Relaxed structures: Cu7Si2

In Cu7Si2, every Cu atom was replaced by Ag or Au. Each began in the structure of Cu7Si2, and the atoms and the lattice relaxed within its symmetry.

Cu7Si2 (P-3m1), unstable to distortion according to a learned potential, relaxed in PBEsol (VASP):
{"group": "P-3m1", "cell": {"a": 4.027, "c": 7.432}, "sites": [["Cu", "1a", 0, 0, 0], ["Cu", "2c", 0, 0, 0.3301], ["Cu", "2d", "1/3", "2/3", 0.1168], ["Cu", "2d", "1/3", "2/3", 0.4557], ["Si", "2d", "1/3", "2/3", 0.7782]]}

Cu7Si2 (P-3m1), unstable to distortion according to a learned potential, relaxed in BEEF-vdW (VASP):
{"group": "P-3m1", "cell": {"a": 4.111, "c": 7.585}, "sites": [["Cu", "1a", 0, 0, 0], ["Cu", "2c", 0, 0, 0.3293], ["Cu", "2d", "1/3", "2/3", 0.1173], ["Cu", "2d", "1/3", "2/3", 0.4567], ["Si", "2d", "1/3", "2/3", 0.7784]]}

Cu7Si2 (P-3m1), unstable to distortion according to a learned potential, relaxed in r2SCAN (GPAW):
{"group": "P-3m1", "cell": {"a": 4.05, "c": 7.466}, "sites": [["Cu", "1a", 0, 0, 0], ["Cu", "2c", 0, 0, 0.3296], ["Cu", "2d", "1/3", "2/3", 0.1153], ["Cu", "2d", "1/3", "2/3", 0.454], ["Si", "2d", "1/3", "2/3", 0.7765]]}

Ag7Si2 (P-3m1), unstable to distortion according to a learned potential, relaxed in BEEF-vdW (VASP):
{"group": "P-3m1", "cell": {"a": 4.648, "c": 8.579}, "sites": [["Ag", "1a", 0, 0, 0], ["Ag", "2c", 0, 0, 0.3287], ["Ag", "2d", "1/3", "2/3", 0.1331], ["Ag", "2d", "1/3", "2/3", 0.4768], ["Si", "2d", "1/3", "2/3", 0.7915]]}

Ag7Si2 (P-3m1), unstable to distortion according to a learned potential, relaxed in r2SCAN (GPAW):
{"group": "P-3m1", "cell": {"a": 4.563, "c": 8.48}, "sites": [["Ag", "1a", 0, 0, 0], ["Ag", "2c", 0, 0, 0.3295], ["Ag", "2d", "1/3", "2/3", 0.1432], ["Ag", "2d", "1/3", "2/3", 0.4885], ["Si", "2d", "1/3", "2/3", 0.7982]]}

Au7Si2 (P-3m1), unstable to distortion according to a learned potential, relaxed in BEEF-vdW (VASP):
{"group": "P-3m1", "cell": {"a": 4.652, "c": 8.741}, "sites": [["Au", "1a", 0, 0, 0], ["Au", "2c", 0, 0, 0.329], ["Au", "2d", "1/3", "2/3", 0.1621], ["Au", "2d", "1/3", "2/3", 0.535], ["Si", "2d", "1/3", "2/3", 0.8265]]}
